Relaxed structures: Sr2CuO4

Films of Sr2CuO4 with (001) faces were cut to different thicknesses. Each has the bulk's composition, and bare surfaces. Indices refer to the conventional cell of the ordered crystal (I4/mmm). The in-plane lattice was held at the bulk's, and all atoms relaxed.

Sr2CuO4 (I4/mmm), relaxed in PBE (VASP):
{"group": "I4/mmm", "cell": {"a": 3.908, "c": 12.375}, "sites": [["Cu", "2a", 0, 0, 0], ["O", "4c", 0, 0.5, 0], ["O", "4e", 0, 0, 0.1574], ["Sr", "4e", 0, 0, 0.3597]]}

The (001) surface of Sr2CuO4 (I4/mmm), 6.2 Å film, relaxed in PBE (VASP):
7
Lattice="3.9078 0 0 0 3.9078 0 0 0 16.8973" pbc="T T F"
O 1.954 1.954 6.496
Sr 0 0 6.732
O 1.954 0 8.449
O 0 1.954 8.449
Cu 1.954 1.954 8.449
Sr 0 0 10.165
O 1.954 1.954 10.401

The (001) surface of Sr2CuO4 (I4/mmm), 12.4 Å film, relaxed in PBE (VASP):
14
Lattice="3.9078 0 0 0 3.9078 0 0 0 23.0875" pbc="T T F"
O 1.954 1.954 6.496
Sr 0 0 6.736
O 1.954 0 8.42
O 0 1.954 8.42
Cu 1.954 1.954 8.443
Sr 0 0 10.189
O 1.954 1.954 10.399
O 0 0 12.688
Sr 1.954 1.954 12.898
Cu 0 0 14.645
O 1.954 0 14.668
O 0 1.954 14.668
Sr 1.954 1.954 16.352
O 0 0 16.591

The (001) surface of Sr2CuO4 (I4/mmm), 18.6 Å film, relaxed in PBE (VASP):
21
Lattice="3.9078 0 0 0 3.9078 0 0 0 29.2778" pbc="T T F"
O 1.954 1.954 6.492
Sr 0 0 6.731
O 1.954 0 8.415
O 0 1.954 8.415
Cu 1.954 1.954 8.438
Sr 0 0 10.186
O 1.954 1.954 10.394
O 0 0 12.686
Sr 1.954 1.954 12.902
Cu 0 0 14.639
O 1.954 0 14.639
O 0 1.954 14.639
Sr 1.954 1.954 16.376
O 0 0 16.592
O 1.954 1.954 18.884
Sr 0 0 19.092
Cu 1.954 1.954 20.84
O 1.954 0 20.862
O 0 1.954 20.862
Sr 0 0 22.547
O 1.954 1.954 22.786
